Ta3SnO6 (P63/mcm)

This crystal was modelled from Ta3SnS6 (P63/mcm) by replacing S by O.

How was it computed?
The geometry is from PBE (VASP, 520 eV cutoff) under symmetry constraints. Values from the machine-learned potential MACE-MPA-0 follow a separate relaxation.

Computing times, on virtual CPUs of a shared server
Method | k-points | One run
PBE (VASP) | 8×8×3 | 2.6 min on 4 CPUs
MACE-MPA-0 | n/a | under 1 s on 1 CPU
One run is the wall time to compute the 20-atom cell from scratch, at fixed geometry with those k-points, plus any analysis of its bands, orbitals and charges, which differs between methods.

The density of states is a broadened average over interpolated bands, and can be 20% or more from the value at the Fermi level itself. The orbitals' densities at the program's own Fermi level add up to more than the PBE density of states. Two such values in three are over 10% too low, and some by half.

Where are the atoms?
The crystal is hexagonal (P63/mcm). Its primitive cell in POSCAR format:
Ta3SnO6
1.0
-5.1127 0 0
2.5564 -4.4278 0
0 0 12.7686
O Sn Ta
12 2 6
Direct
0.331 0 0.1511
0 0.331 0.1511
0.669 0.669 0.1511
0.331 0.331 0.6511
0.669 0.669 0.3489
0.669 0 0.6511
0 0.669 0.6511
0 0.669 0.8489
0.331 0.331 0.8489
0 0.331 0.3489
0.331 0 0.3489
0.669 0 0.8489
0 0 0.5
0 0 0
0.3333 0.6667 0.25
0.6667 0.3333 0.75
0.6667 0.3333 0.25
0.3333 0.6667 0.75
0 0 0.25
0 0 0.75

What does the calculation predict?
Method | Formation energy (eV/atom) | Volume per atom (Å³) | Density of states within 0.4 eV of E_F (states/eV per atom)
PBE | −2.180 | 14.45 | 0.23
MACE-MPA-0 | −2.235 | 14.46 | n/a

It has no band gap in PBE, and the states at the Fermi level are mainly Ta d and O p.

What is known of its stability?
At 0 K, MACE-MPA-0 finds it unstable, with imaginary vibration at the zone centre (down to 42i cm⁻¹).